Relaxed structures: MgAg6Al

One point defect at a time was put into MgAg6Al: Al vacancy; Ag vacancy (site 1 of 2). The perfect cell has 32 atoms. Its lattice was held, and the atoms relaxed.

MgAg6Al (P4/mmm), relaxed in r2SCAN+D3(BJ)-ATM:
{"group": "P4/mmm", "cell": {"a": 5.742, "c": 4.081}, "sites": [["Ag", "2f", 0, 0.5, 0], ["Ag", "4k", 0.2531, 0.2531, 0.5], ["Al", "1c", 0.5, 0.5, 0], ["Mg", "1a", 0, 0, 0]]}

A neutral Al vacancy in MgAg6Al (P4/mmm), 32-atom cell, relaxed in r2SCAN:
{"group": "I4/mmm", "cell": {"a": 11.525, "c": 8.212}, "sites": [["Ag", "8i", 0, 0.2501, 0], ["Ag", "8j", 0, 0.2492, 0.5], ["Ag", "16k", 0.1234, 0.3766, 0.25], ["Ag", "16m", 0.1229, 0.1229, 0.2504], ["Al", "2a", 0, 0, 0], ["Al", "4c", 0, 0.5, 0], ["Mg", "8h", 0.2492, 0.2492, 0.5]]}

A neutral Al vacancy in MgAg6Al (P4/mmm), 32-atom cell, relaxed in PBEsol:
{"group": "I4/mmm", "cell": {"a": 11.423, "c": 8.136}, "sites": [["Ag", "8i", 0, 0.249, 0], ["Ag", "8j", 0, 0.25, 0.5], ["Ag", "16k", 0.1234, 0.3766, 0.25], ["Ag", "16m", 0.1228, 0.1228, 0.2493], ["Al", "2b", 0, 0, 0.5], ["Al", "4c", 0, 0.5, 0], ["Mg", "8h", 0.2494, 0.2494, 0]]}

A neutral Al vacancy in MgAg6Al (P4/mmm), 32-atom cell, relaxed in r2SCAN+D3(BJ)-ATM:
{"group": "I4/mmm", "cell": {"a": 11.484, "c": 8.161}, "sites": [["Ag", "8i", 0, 0.2498, 0], ["Ag", "8j", 0, 0.249, 0.5], ["Ag", "16k", 0.1234, 0.3766, 0.25], ["Ag", "16m", 0.1229, 0.1229, 0.251], ["Al", "2a", 0, 0, 0], ["Al", "4c", 0, 0.5, 0], ["Mg", "8h", 0.2494, 0.2494, 0.5]]}

A neutral Ag vacancy (site 1 of 2) in MgAg6Al (P4/mmm), 32-atom cell, relaxed in r2SCAN:
{"group": "Immm", "cell": {"a": 8.212, "b": 11.525, "c": 11.525}, "sites": [["Ag", "2a", 0, 0, 0], ["Ag", "2b", 0, 0.5, 0.5], ["Ag", "2c", 0, 0, 0.5], ["Ag", "8l", 0, 0.2539, 0.2477], ["Ag", "16o", 0.2481, 0.1242, 0.1261], ["Ag", "16o", 0.25, 0.1217, 0.3739], ["Al", "4i", 0, 0, 0.2519], ["Al", "4j", 0, 0.5, 0.248], ["Mg", "4g", 0, 0.2608, 0], ["Mg", "4h", 0, 0.2488, 0.5]]}

A neutral Ag vacancy (site 1 of 2) in MgAg6Al (P4/mmm), 32-atom cell, relaxed in PBEsol:
{"group": "Immm", "cell": {"a": 8.136, "b": 11.423, "c": 11.423}, "sites": [["Ag", "2a", 0, 0, 0], ["Ag", "2b", 0, 0.5, 0.5], ["Ag", "2d", 0, 0.5, 0], ["Ag", "8l", 0, 0.2479, 0.2538], ["Ag", "16o", 0.2483, 0.1262, 0.1242], ["Ag", "16o", 0.2497, 0.3739, 0.1218], ["Al", "4g", 0, 0.2514, 0], ["Al", "4h", 0, 0.247, 0.5], ["Mg", "4i", 0, 0, 0.2606], ["Mg", "4j", 0, 0.5, 0.2491]]}

A neutral Ag vacancy (site 1 of 2) in MgAg6Al (P4/mmm), 32-atom cell, relaxed in r2SCAN+D3(BJ)-ATM:
{"group": "Immm", "cell": {"a": 8.161, "b": 11.484, "c": 11.484}, "sites": [["Ag", "2b", 0, 0.5, 0.5], ["Ag", "2c", 0, 0, 0.5], ["Ag", "2d", 0, 0.5, 0], ["Ag", "8l", 0, 0.2481, 0.2467], ["Ag", "16o", 0.2483, 0.1261, 0.3757], ["Ag", "16o", 0.2491, 0.1257, 0.1216], ["Al", "4g", 0, 0.248, 0], ["Al", "4h", 0, 0.252, 0.5], ["Mg", "4i", 0, 0, 0.2398], ["Mg", "4j", 0, 0.5, 0.2513]]}
